Relaxed structures: La3Ti2FeO9

In La3Ti2FeO9 at 16 GPa, every Fe atom was replaced by Al, Co or Ru. Each began in the structure of La3Ti2FeO9, and the atoms and the lattice relaxed at 16 GPa within its symmetry.

La3Ti2FeO9 (P4/mmm), at 16 GPa, relaxed in LDA (VASP):
{"group": "P4/mmm", "cell": {"a": 3.775, "c": 11.145}, "sites": [["Fe", "1c", 0.5, 0.5, 0], ["La", "1b", 0, 0, 0.5], ["La", "2g", 0, 0, 0.1514], ["O", "1d", 0.5, 0.5, 0.5], ["O", "2f", 0, 0.5, 0], ["O", "2h", 0.5, 0.5, 0.1627], ["O", "4i", 0, 0.5, 0.3362], ["Ti", "2h", 0.5, 0.5, 0.3278]]}

La3Ti2AlO9 (P4/mmm), at 16 GPa, relaxed in LDA (VASP):
{"group": "P4/mmm", "cell": {"a": 3.755, "c": 11.264}, "sites": [["Al", "1c", 0.5, 0.5, 0], ["La", "1b", 0, 0, 0.5], ["La", "2g", 0, 0, 0.1618], ["O", "1d", 0.5, 0.5, 0.5], ["O", "2f", 0, 0.5, 0], ["O", "2h", 0.5, 0.5, 0.1591], ["O", "4i", 0, 0.5, 0.3298], ["Ti", "2h", 0.5, 0.5, 0.3317]]}

La3Ti2CoO9 (P4/mmm), at 16 GPa, spin-polarized, relaxed in LDA (VASP):
{"group": "P4/mmm", "cell": {"a": 3.779, "c": 11.135}, "sites": [["Co", "1c", 0.5, 0.5, 0], ["La", "1b", 0, 0, 0.5], ["La", "2g", 0, 0, 0.1508], ["O", "1d", 0.5, 0.5, 0.5], ["O", "2f", 0, 0.5, 0], ["O", "2h", 0.5, 0.5, 0.1625], ["O", "4i", 0, 0.5, 0.3355], ["Ti", "2h", 0.5, 0.5, 0.328]]}

La3Ti2RuO9 (P4/mmm), at 16 GPa, relaxed in LDA (VASP):
{"group": "P4/mmm", "cell": {"a": 3.824, "c": 11.301}, "sites": [["La", "1b", 0, 0, 0.5], ["La", "2g", 0, 0, 0.1563], ["O", "1d", 0.5, 0.5, 0.5], ["O", "2f", 0, 0.5, 0], ["O", "2h", 0.5, 0.5, 0.1698], ["O", "4i", 0, 0.5, 0.3383], ["Ru", "1c", 0.5, 0.5, 0], ["Ti", "2h", 0.5, 0.5, 0.3328]]}
